Relaxed structures: LaPdGa3

Films of LaPdGa3 with (100) faces were cut to different thicknesses. Each has the bulk's composition, and bare surfaces. The in-plane lattice was held at the bulk's, and all atoms relaxed.

The (100) surface of LaPdGa3 (I-4m2), 8.5 Å film, relaxed in LDA (GPAW):
20
Lattice="10.4616 0 0 0 4.2291 0 0 0 19.3413" pbc="T T F"
Ga 2.763 0 6.151
Ga 9.271 2.115 6.378
Ga 1.554 2.115 6.611
La 5.046 2.115 6.592
Pd 8.048 0 6.873
La 0.078 0 8.441
Ga 3.782 0 8.546
Ga 6.225 0 8.563
Ga 7.705 2.115 8.562
Pd 2.606 2.115 8.92
Pd 7.837 0 10.421
Ga 2.474 0 10.779
Ga 0.994 2.115 10.778
Ga 9.012 2.115 10.796
La 5.309 2.115 10.901
Pd 2.817 2.115 12.468
Ga 6.784 0 12.731
La 10.277 0 12.75
Ga 4.04 0 12.964
Ga 7.994 2.115 13.191
